Relaxed structures: HfTaSnSe6

One point defect at a time was put into HfTaSnSe6: Se vacancy (next to 2 Hf and 1 Ta); H interstitial. The perfect cell has 27 atoms. Its lattice was held, and the atoms relaxed.

HfTaSnSe6 (Cm), relaxed in rVV10:
{"group": "Cm", "cell": {"a": 13.975, "b": 3.744, "c": 9.074, "beta": 102.92}, "sites": [["Hf", "2a", 0.1688, 0.5, 0.3391], ["Se", "2a", 0.03, 0, 0.3235], ["Se", "2a", 0.1543, 0.5, 0.0372], ["Se", "2a", 0.1908, 0.5, 0.6468], ["Se", "2a", 0.3127, 0, 0.3637], ["Se", "2a", 0.3489, 0, 0.9514], ["Se", "2a", 0.4625, 0.5, 0.6764], ["Sn", "2a", 0.0042, 0, 0.0041], ["Ta", "2a", 0.3277, 0, 0.6577]]}

A neutral Se vacancy (next to 2 Hf and 1 Ta) in HfTaSnSe6 (Cm), 27-atom cell, relaxed in rVV10:
26
Lattice="-6.9837 -5.6157 -0.2387 6.9837 -5.6157 0.2387 -2.3306 0 8.7699" pbc="T T T"
Se -4.678 -7.488 0.19
Se 2.237 -9.293 0.58
Se 2.237 -5.682 0.58
Se -7.399 -5.747 2.497
Se -0.415 -3.613 2.736
Hf -5.288 -7.488 2.782
Hf -5.669 -3.953 2.791
Se -0.295 -7.488 2.858
Hf 1.315 -5.406 3.03
Se -3.54 -5.533 3.118
Se 3.444 -3.826 3.356
Se -5.879 -7.488 5.482
Se -5.854 -3.689 5.475
Se 1.13 -5.671 5.714
Se -2.219 -3.671 5.739
Ta -4.039 -5.633 5.826
Se -2.162 -7.488 5.873
Se 4.764 -5.689 5.978
Ta 2.944 -3.727 6.065
Ta 2.944 -7.488 6.286
Se -4.296 -9.381 8.276
Se -4.296 -5.594 8.276
Sn -8.975 -5.602 8.42
Se -4.318 -1.872 8.395
Sn -1.992 -3.758 8.658
Sn -2.145 -7.488 8.754

A neutral H interstitial in HfTaSnSe6 (Cm), 27-atom cell, relaxed in rVV10:
28
Lattice="-6.9837 -5.6157 -0.2387 6.9837 -5.6157 0.2387 -2.3306 0 8.7699" pbc="T T T"
Sn -6.834 -5.553 -0.159
Sn -0.125 -7.43 0.091
Sn -0.154 -3.662 0.052
H 2.527 -6.948 0.407
Se 2.102 -1.904 0.443
Se 2.118 -9.252 0.461
Se 2.172 -5.474 0.517
Se -7.303 -5.57 2.635
Hf -5.406 -7.449 2.788
Se -0.322 -7.436 2.945
Se -0.327 -3.716 2.907
Hf 1.58 -9.308 3.061
Se -3.479 -5.595 3.171
Hf 1.567 -5.561 3.22
Se 3.512 -7.441 3.392
Se 3.508 -3.711 3.424
Se -5.885 -7.45 5.544
Se -5.833 -3.657 5.556
Ta -4.07 -5.738 5.733
Ta -3.887 -1.992 5.752
Se 1.158 -5.53 5.861
Se -2.093 -3.7 5.946
Se -2.135 -7.392 5.967
Ta 3.087 -3.817 6.032
Se 4.923 -5.541 6.177
Se -4.347 -9.364 8.322
Se -4.475 -5.588 8.284
Se -4.329 -1.771 8.278
